Relaxed structures: RhIn

In RhIn, every Rh atom was replaced by Li, Ca or Pd. Each began in the structure of RhIn, and the atoms and the lattice relaxed within its symmetry.

CaIn (Pm-3m), unstable to distortion according to a learned potential, relaxed in PBE (GPAW):
{"group": "Pm-3m", "cell": {"a": 3.862}, "sites": [["Ca", "1b", 0.5, 0.5, 0.5], ["In", "1a", 0, 0, 0]]}

LiIn (Pm-3m), held on the lattice of RhIn, relaxed in PBE (GPAW):
{"group": "Pm-3m", "cell": {"a": 3.239}, "sites": [["In", "1a", 0, 0, 0], ["Li", "1b", 0.5, 0.5, 0.5]]}
